Crystal record: La4Y6Pd3Pt (P1)

This crystal was modelled from La2Y3Pt2 (C2/m) by replacing 75% of the Pt by Pd in an ordered pattern.

PBEsol: plane-wave DFT (Quantum ESPRESSO), gave the structure
PET-OMat-S: machine-learned potential, relaxed for itself
r2SCAN: meta-GGA DFT (VASP), relaxed for itself

Computing times, on virtual CPUs of a shared Intel Xeon server
Method | k-points | One run
PBEsol (Quantum ESPRESSO) | 5×4×4 | 8.8 min on 16 CPUs
r2SCAN (VASP) | 5×4×4 | not given
PET-OMat-S | n/a | under 1 s on 1 CPU
One run is the wall time to compute the 14-atom cell from scratch, at fixed geometry with those k-points, plus any analysis of its bands, orbitals and charges, which differs between methods.

The density of states is a broadened average over interpolated bands, and can be 20% or more from the value at the Fermi level itself.

Formation energy (eV/atom): PBEsol gives −0.553, PET-OMat-S gives −0.579
Volume per atom (Å³): PBEsol gives 26.99, PET-OMat-S gives 28.48, r2SCAN gives 28.52
Bulk modulus (GPa): PET-OMat-S gives 45
Density of states within 0.4 eV of E_F (states/eV per atom): PBEsol gives 1.15, r2SCAN gives 1.13

It has no band gap in PBEsol.

At 0 K, PET-OMat-S finds no imaginary vibration in a supercell of 28 atoms.

The crystal is triclinic (P1). Its primitive cell in fractional coordinates:
a, b, c = 6.54, 7.385, 8.621 Å; α, β, γ = 102.29°, 80.11°, 73.49°
Y 0.9993 0.0018 0.9992
Y 0.999 0.4981 0.9985
Y 0.2063 0.8408 0.5637
Y 0.2048 0.3384 0.5637
Y 0.7933 0.161 0.4385
Y 0.7924 0.6614 0.4373
La 0.5072 0.0815 0.8189
La 0.5068 0.5748 0.8184
La 0.4956 0.9209 0.1827
La 0.4966 0.4217 0.1822
Pd 0.0925 0.7861 0.2399
Pd 0.0933 0.2872 0.2406
Pd 0.9053 0.7143 0.7597
Pt 0.9076 0.212 0.7567